BiSc3Te6 (R3m)

BiSc3Te6 was derived from BiSb3Te6 (R3m) by replacing Sb by Sc.

Our DFT code relaxed the cell in r2SCAN+rVV10, with our DFT code's soft PAW datasets, plane waves to 500 eV, Gaussian smearing of 0.1 eV. That geometry also served for the hybrid HSE06 (our DFT code). A copy was also relaxed with rVV10 (our DFT code).

Computing times, on virtual CPUs of a shared AMD EPYC server
Method | k-points | One run
r2SCAN+rVV10 (our DFT code) | 8×8×8 | 2.6 min on 2 CPUs
rVV10 (our DFT code) | 8×8×8 | 74 s on 2 CPUs
r2SCAN+rVV10 (our DFT code, second run) | 8×8×8 | 1.9 min on 2 CPUs
TASK (VASP) | 8×8×8 | not given
HSE06 (our DFT code) | 5×5×5 | 49 s on 8 CPUs
SCAN0 (VASP) | 4×4×4 | not given
One run is the wall time to compute the 10-atom cell from scratch, at fixed geometry with those k-points, plus any analysis of its bands, orbitals and charges, which differs between methods. Semilocal runs correct the energies, forces and stresses of SCAN0 (VASP) for a coarse k-mesh, and a single run's time leaves them out.

Spin-orbit coupling is left out of the properties listed below, though the crystal holds Bi and Te.

Band gap (eV): r2SCAN+rVV10 gives 0.49, HSE06 gives 0.77, rVV10 gives 0.29
Formation energy (eV/atom): r2SCAN+rVV10 gives −1.109, rVV10 gives −0.907
Volume per atom (Å³): r2SCAN+rVV10 gives 31.27, rVV10 gives 32.04
Harmonic-mean electron mass (m_e): r2SCAN+rVV10 gives 0.663
Harmonic-mean hole mass (m_e): r2SCAN+rVV10 gives 0.58
Highest TO phonon at Γ (cm⁻¹): r2SCAN+rVV10 gives 249, rVV10 gives 231

In r2SCAN+rVV10 the gap is indirect; the valence edge is mainly Te p; the conduction edge is mainly Sc d. SCAN0 typically makes a semiconductor's gap 0.7 eV too wide. The hybrid SCAN0 in the program VASP disagrees on the band gap, giving 1.53 eV.

At 0 K, r2SCAN+rVV10 finds no imaginary vibration at the zone centre.

The crystal is trigonal (R3m). Its primitive cell in extended XYZ format, in Å:
10
Lattice="2.0942 3.6273 0 -2.0942 3.6273 0 0 -2.4182 20.5821" pbc="T T T"
Sc 0 4.836 14.129
Sc 0 2.418 10.362
Sc 0 2.418 4.086
Te 0 4.836 8.88
Te 0 4.836 2.255
Te 0 2.418 15.64
Te 0 0 18.857
Te 0 0 12.268
Te 0 0 5.59
Bi 0 0 0.052

Sc has 6 Te at 2.84 to 3.08 Å; Bi has 6 Te at 3.00 to 3.27 Å.